Au2AgCuIn (R3m)

The starting structure is that of Ag4In (R-3m), with 1/2 of the Ag replaced by Au and 1/4 of the Ag replaced by Cu in one ordered arrangement.

Structure relaxed by r2SCAN in our DFT code. Relaxed separately: PBEsol (our DFT code) and the machine-learned potential PET-MAD-S 1.6.

Computing times, on virtual CPUs of a shared AMD EPYC server
Method | k-points | One run
r2SCAN (our DFT code) | 14×14×14 | 98 s on 2 CPUs
r2SCAN (VASP) | 14×14×14 | not given
PBEsol (our DFT code) | 14×14×14 | 2 min on 1 CPU
r2SCAN+SOC (our DFT code) | 14×14×14 | 3 min on 4 CPUs
HSE06 (our DFT code) | 13×13×13 | 94 s on 16 CPUs
PET-MAD-S 1.6 | n/a | under 1 s on 1 CPU
One run is the wall time to compute the 5-atom cell from scratch, at fixed geometry with those k-points, plus any analysis of its bands, orbitals and charges, which differs between methods.

The density of states is a broadened average over interpolated bands, and can be 20% or more from the value at the Fermi level itself.

The crystal is trigonal (R3m). Its primitive cell in fractional coordinates:
a, b, c = 2.978, 2.978, 11.46 Å; α, β, γ = 90°, 97.47°, 120°
Cu 0.8037 0.4018 0.2055
Ag 0.5908 0.7954 0.3862
In 0.01 0.005 0.0151
Au 0.3942 0.1971 0.5913
Au 0.2013 0.6006 0.8019

Property | Method and value
Formation energy (eV/atom) | r2SCAN gives 0.069, PBEsol gives 0.073, PET-MAD-S 1.6 gives 0.073
Volume per atom (Å³) | r2SCAN gives 17.41, PBEsol gives 16.91, PET-MAD-S 1.6 gives 17.55
Bulk modulus (GPa) | PBEsol gives 124, PET-MAD-S 1.6 gives 100
Density of states at E_F (states/eV per atom) | r2SCAN gives 0.28, PBEsol gives 0.30
Highest phonon at Γ (cm⁻¹) | PBEsol gives 199, PET-MAD-S 1.6 gives 195

It has no band gap in r2SCAN. It has none in HSE06 either.

At 0 K, PBEsol finds no imaginary vibration at the zone centre, though PET-MAD-S 1.6 finds it unstable, with imaginary vibration in a supercell of 80 atoms (down to 46i cm⁻¹). In r2SCAN it is unstable against its elements.